Relaxed structures: MgZn2O3

Biaxial strain was applied to MgZn2O3 in the (110) plane. Positive strain is tensile. Indices refer to the conventional cell of the ordered crystal (I-4m2). On the cubic axes of the simpler crystal in which Mg and Zn aren't told apart, (110) is of the type {100}. The atoms and the rest of the lattice relaxed, so that the only stress is the imposed one.

MgZn2O3 (I-4m2), -1% biaxial strain in the (110) plane, relaxed in PBEsol (VASP):
{"group": "F222", "cell": {"a": 4.539, "b": 4.652, "c": 13.389}, "sites": [["Mg", "4b", 0, 0, 0.5], ["O", "4c", 0.25, 0.25, 0.25], ["O", "8h", 0.25, 0.25, 0.5823], ["Zn", "8g", 0, 0, 0.1663]]}

MgZn2O3 (I-4m2), -1% biaxial strain in the (110) plane, relaxed in r2SCAN (VASP):
{"group": "F222", "cell": {"a": 4.529, "b": 4.642, "c": 13.439}, "sites": [["Mg", "4b", 0, 0, 0.5], ["O", "4c", 0.25, 0.25, 0.25], ["O", "8h", 0.25, 0.25, 0.5817], ["Zn", "8g", 0, 0, 0.166]]}

MgZn2O3 (I-4m2), -1% biaxial strain in the (110) plane, relaxed in LDA (CP2K):
{"group": "F222", "cell": {"a": 4.512, "b": 4.625, "c": 13.252}, "sites": [["Mg", "4b", 0, 0, 0.5], ["O", "4c", 0.25, 0.25, 0.25], ["O", "8h", 0.25, 0.25, 0.5835], ["Zn", "8g", 0, 0, 0.167]]}

MgZn2O3 (I-4m2), +1% biaxial strain in the (110) plane, relaxed in PBEsol (VASP):
{"group": "F222", "cell": {"a": 4.515, "b": 4.631, "c": 13.66}, "sites": [["Mg", "4b", 0, 0, 0.5], ["O", "4d", 0.25, 0.25, 0.75], ["O", "8h", 0.25, 0.25, 0.0824], ["Zn", "8g", 0, 0, 0.1664]]}

MgZn2O3 (I-4m2), +1% biaxial strain in the (110) plane, relaxed in r2SCAN (VASP):
{"group": "F222", "cell": {"a": 4.505, "b": 4.62, "c": 13.71}, "sites": [["Mg", "4b", 0, 0, 0.5], ["O", "4d", 0.25, 0.25, 0.75], ["O", "8h", 0.25, 0.25, 0.0818], ["Zn", "8g", 0, 0, 0.1662]]}

MgZn2O3 (I-4m2), +1% biaxial strain in the (110) plane, relaxed in LDA (CP2K):
{"group": "F222", "cell": {"a": 4.487, "b": 4.603, "c": 13.52}, "sites": [["Mg", "4b", 0, 0, 0.5], ["O", "4d", 0.25, 0.25, 0.75], ["O", "8h", 0.25, 0.25, 0.0835], ["Zn", "8g", 0, 0, 0.167]]}

MgZn2O3 (I-4m2), +2% biaxial strain in the (110) plane, relaxed in PBEsol (VASP):
{"group": "F222", "cell": {"a": 4.442, "b": 4.677, "c": 13.795}, "sites": [["Mg", "4b", 0, 0, 0.5], ["O", "4d", 0.25, 0.25, 0.75], ["O", "8h", 0.25, 0.25, 0.0824], ["Zn", "8g", 0, 0, 0.1664]]}

MgZn2O3 (I-4m2), +2% biaxial strain in the (110) plane, relaxed in r2SCAN (VASP):
{"group": "F222", "cell": {"a": 4.432, "b": 4.666, "c": 13.846}, "sites": [["Mg", "4b", 0, 0, 0.5], ["O", "4d", 0.25, 0.25, 0.75], ["O", "8h", 0.25, 0.25, 0.0819], ["Zn", "8g", 0, 0, 0.1662]]}

MgZn2O3 (I-4m2), +2% biaxial strain in the (110) plane, relaxed in LDA (CP2K):
{"group": "F222", "cell": {"a": 4.414, "b": 4.649, "c": 13.653}, "sites": [["Mg", "4b", 0, 0, 0.5], ["O", "4d", 0.25, 0.25, 0.75], ["O", "8h", 0.25, 0.25, 0.0835], ["Zn", "8g", 0, 0, 0.167]]}

MgZn2O3 (I-4m2), +2% biaxial strain in the (110) plane, other dimensions held, relaxed in PBEsol (VASP):
{"group": "F222", "cell": {"a": 4.585, "b": 4.677, "c": 13.795}, "sites": [["Mg", "4b", 0, 0, 0.5], ["O", "4d", 0.25, 0.25, 0.75], ["O", "8h", 0.25, 0.25, 0.0826], ["Zn", "8g", 0, 0, 0.1665]]}

MgZn2O3 (I-4m2), +2% biaxial strain in the (110) plane, other dimensions held, relaxed in r2SCAN (VASP):
{"group": "F222", "cell": {"a": 4.575, "b": 4.666, "c": 13.846}, "sites": [["Mg", "4b", 0, 0, 0.5], ["O", "4d", 0.25, 0.25, 0.75], ["O", "8h", 0.25, 0.25, 0.0821], ["Zn", "8g", 0, 0, 0.1664]]}

MgZn2O3 (I-4m2), +2% biaxial strain in the (110) plane, other dimensions held, relaxed in LDA (CP2K):
{"group": "F222", "cell": {"a": 4.558, "b": 4.649, "c": 13.653}, "sites": [["Mg", "4b", 0, 0, 0.5], ["O", "4d", 0.25, 0.25, 0.75], ["O", "8h", 0.25, 0.25, 0.0838], ["Zn", "8g", 0, 0, 0.1672]]}
